Crystal record: Zr3Ti2Pt (Cmmm)

Zr3Ti2Pt was modelled from Ti5Pt (Cmmm) by replacing 60% of the Ti by Zr in an ordered pattern.

How was it computed?
r2SCAN: meta-GGA DFT (VASP), gave the structure
PBEsol: plane-wave DFT (VASP), relaxed for itself
PET-OMat-S: machine-learned potential, relaxed for itself

Computing times, on virtual CPUs of a shared Intel Xeon server
Method | k-points | One run
r2SCAN (VASP) | 10×10×12 | not given
r2SCAN (GPAW) | 10×10×12 | 9.7 min on 8 CPUs
PBEsol (VASP) | 10×10×12 | not given
MS-B86bl (VASP) | 10×10×12 | not given
PET-OMat-S | n/a | under 1 s on 1 CPU
One run is the wall time to compute the 6-atom cell from scratch, at fixed geometry with those k-points, plus any analysis of its bands, orbitals and charges, which differs between methods.

The density of states is a broadened average over interpolated bands, and can be 20% or more from the value at the Fermi level itself.

Where are the atoms?
The crystal is orthorhombic (Cmmm). Its primitive cell in fractional coordinates:
a, b, c = 7.577, 7.577, 3.57 Å; α, β, γ = 90°, 90°, 145.26°
Zr 0 0 0
Zr 0.6598 0.3402 0
Zr 0.3402 0.6598 0
Ti 0.8175 0.1825 0.5
Ti 0.1825 0.8175 0.5
Pt 0.5 0.5 0.5

What does the calculation predict?
Property | Method and value
Formation energy (eV/atom) | r2SCAN gives −0.350, PBEsol gives −0.336, PET-OMat-S gives −0.331
Volume per atom (Å³) | r2SCAN gives 19.47, PBEsol gives 18.77, PET-OMat-S gives 19.58
Density of states within 0.4 eV of E_F (states/eV per atom) | r2SCAN gives 1.11, PBEsol gives 1.22

It has no band gap in r2SCAN, and the states at the Fermi level are mainly Ti d and Zr d.

What is known of its stability?
At 0 K, PET-OMat-S finds it unstable, with imaginary vibration at the zone centre (down to 27i cm⁻¹). Its r2SCAN energy of mixing from Ti5Pt and Zr5Pt in the Cmmm structure is +11 meV/atom.